Computed properties of Mg3Sc3Cu2 (P-62m)

This crystal was derived from Mg3Sc3Rh2 (P-62m) by replacing Rh by Cu.

How was it computed?
Our DFT code relaxed the cell in r2SCAN, with our DFT code's soft PAW datasets, plane waves to 500 eV, Gaussian smearing of 0.1 eV. A copy was also relaxed with the hybrid HSE06 (our DFT code), PBEsol (our DFT code) and the machine-learned potential PET-OMat-S.

Computing times, on virtual CPUs of a shared AMD EPYC server
Method | k-points | One run
r2SCAN (our DFT code) | 6×6×12 | 61 s on 1 CPU
PBEsol (our DFT code) | 6×6×12 | 54 s on 1 CPU
MS-PBEl (VASP) | 6×6×12 | not given
r2SCAN+rVV10 (VASP) | 6×6×12 | not given
HSE06 (our DFT code) | 5×5×10 | 49 s on 6 CPUs
PET-OMat-S | n/a | under 1 s on 1 CPU
One run is the wall time to compute the 8-atom cell from scratch, at fixed geometry with those k-points, plus any analysis of its bands, orbitals and charges, which differs between methods.

HSE06 tends to make a metal's bands too wide and its moments too large, so a GGA is often nearer to measurement. The density of states is a broadened average over interpolated bands, and can be 20% or more from the value at the Fermi level itself.

Where are the atoms?
The crystal is hexagonal (P-62m). Its primitive cell in fractional coordinates:
a, b, c = 7.439, 7.439, 3.358 Å; α, β, γ = 90°, 90°, 120°
Mg 0.767 0 0.5
Mg 0.233 0.233 0.5
Mg 0 0.767 0.5
Sc 0.4253 0 0
Sc 0.5747 0.5747 0
Sc 0 0.4253 0
Cu 0.3333 0.6667 0.5
Cu 0.6667 0.3333 0.5

What does the calculation predict?
Property | r2SCAN | HSE06 | PBEsol | PET-OMat-S
Formation energy (eV/atom) | −0.120 | −0.110 | −0.111 | −0.128
Volume per atom (Å³) | 20.11 | 20.51 | 19.61 | 20.23
Bulk modulus (GPa) | n/a | n/a | 64 | 59
Density of states at E_F (states/eV per atom) | 0.88 | 0.73 | 0.96 | n/a
Highest phonon at Γ (cm⁻¹) | n/a | 283 | 292 | 287

It has no band gap in r2SCAN, and the states at the Fermi level are mainly Sc d. It has none in HSE06 either.

What is known of its stability?
At 0 K, HSE06 finds no imaginary vibration at the zone centre, though PET-OMat-S finds it unstable, with imaginary vibration in a supercell of 32 atoms (down to 55i cm⁻¹).